Relaxed structures: Ru4Ag2CuNi5

The Ni and Cu atoms of Ru4Ag2CuNi5 were arranged in different patterns on the sites that they share. All patterns used one cell of 12 atoms with 6 of these sites, and the atoms and the lattice relaxed.

Ru4Ag2CuNi5 (Cm), Cm order with 44% unlike pairs, spin-polarized, relaxed in r2SCAN:
{"group": "Cm", "cell": {"a": 5.297, "b": 8.606, "c": 7.053, "beta": 100.79}, "sites": [["Ag", "4b", 0.2759, 0.2491, 0.1041], ["Cu", "2a", 0.3917, 0, 0.5661], ["Ni", "2a", 0.22, 0, 0.8853], ["Ni", "2a", 0.222, 0.5, 0.8869], ["Ni", "2a", 0.3902, 0.5, 0.5598], ["Ni", "4b", 0.1121, 0.25, 0.4461], ["Ru", "2a", 0.0589, 0, 0.2441], ["Ru", "2a", 0.0626, 0.5, 0.2443], ["Ru", "4b", 0.4392, 0.2555, 0.7565]]}

Ru4Ag2CuNi5 (Cm), Cm order with 44% unlike pairs, spin-polarized, relaxed in PBEsol:
{"group": "Cm", "cell": {"a": 5.104, "b": 8.606, "c": 7.046, "beta": 100.43}, "sites": [["Ag", "4b", 0.2242, 0.2471, 0.8969], ["Cu", "2a", 0.1081, 0.5, 0.4315], ["Ni", "2a", 0.1114, 0, 0.4437], ["Ni", "2a", 0.2778, 0, 0.1169], ["Ni", "2a", 0.2804, 0.5, 0.1162], ["Ni", "4b", 0.3874, 0.2499, 0.5506], ["Ru", "2a", 0.432, 0.5, 0.7538], ["Ru", "2a", 0.4452, 0, 0.7544], ["Ru", "4b", 0.0609, 0.2435, 0.2443]]}

Ru4Ag2CuNi5 (Cm), Cm order with 33% unlike pairs, spin-polarized, relaxed in r2SCAN:
{"group": "Cm", "cell": {"a": 5.289, "b": 8.608, "c": 7.053, "beta": 100.8}, "sites": [["Ag", "2a", 0.0255, 0.5, 0.105], ["Ag", "2a", 0.027, 0, 0.104], ["Cu", "2a", 0.3608, 0, 0.4437], ["Ni", "2a", 0.3624, 0.5, 0.4487], ["Ni", "4b", 0.1408, 0.2499, 0.5621], ["Ni", "4b", 0.4714, 0.2505, 0.8848], ["Ru", "2a", 0.1886, 0.5, 0.7579], ["Ru", "2a", 0.1909, 0, 0.7579], ["Ru", "4b", 0.3112, 0.2534, 0.2445]]}

Ru4Ag2CuNi5 (Cm), Cm order with 33% unlike pairs, spin-polarized, relaxed in PBEsol:
{"group": "Cm", "cell": {"a": 5.094, "b": 8.575, "c": 7.073, "beta": 100.39}, "sites": [["Ag", "2a", 0.4734, 0, 0.898], ["Ag", "2a", 0.4743, 0.5, 0.8966], ["Cu", "2a", 0.139, 0, 0.5551], ["Ni", "2a", 0.1365, 0.5, 0.5463], ["Ni", "4b", 0.0298, 0.2494, 0.1199], ["Ni", "4b", 0.3592, 0.2501, 0.4386], ["Ru", "2a", 0.3093, 0, 0.2425], ["Ru", "2a", 0.3114, 0.5, 0.2426], ["Ru", "4b", 0.1873, 0.2533, 0.7509]]}

Ru4Ag2CuNi5 (Cm), Cm order with 22% unlike pairs, spin-polarized, relaxed in r2SCAN:
{"group": "Cm", "cell": {"a": 5.283, "b": 8.571, "c": 7.114, "beta": 100.74}, "sites": [["Ag", "4b", 0.2753, 0.2493, 0.1009], ["Cu", "2a", 0.2217, 0.5, 0.886], ["Ni", "2a", 0.2205, 0, 0.8818], ["Ni", "2a", 0.3917, 0.5, 0.5652], ["Ni", "2a", 0.392, 0, 0.565], ["Ni", "4b", 0.1112, 0.2502, 0.445], ["Ru", "2a", 0.0633, 0.5, 0.2527], ["Ru", "2a", 0.0638, 0, 0.2537], ["Ru", "4b", 0.438, 0.25, 0.7519]]}

Ru4Ag2CuNi5 (Cm), Cm order with 22% unlike pairs, spin-polarized, relaxed in PBEsol:
{"group": "Cm", "cell": {"a": 5.089, "b": 8.566, "c": 7.1, "beta": 100.31}, "sites": [["Ag", "4b", 0.2754, 0.25, 0.1009], ["Cu", "2a", 0.221, 0.5, 0.8835], ["Ni", "2a", 0.2206, 0, 0.8817], ["Ni", "2a", 0.3896, 0, 0.5617], ["Ni", "2a", 0.3907, 0.5, 0.5609], ["Ni", "4b", 0.1127, 0.2501, 0.449], ["Ru", "2a", 0.062, 0.5, 0.2539], ["Ru", "2a", 0.065, 0, 0.2539], ["Ru", "4b", 0.4385, 0.2502, 0.7523]]}
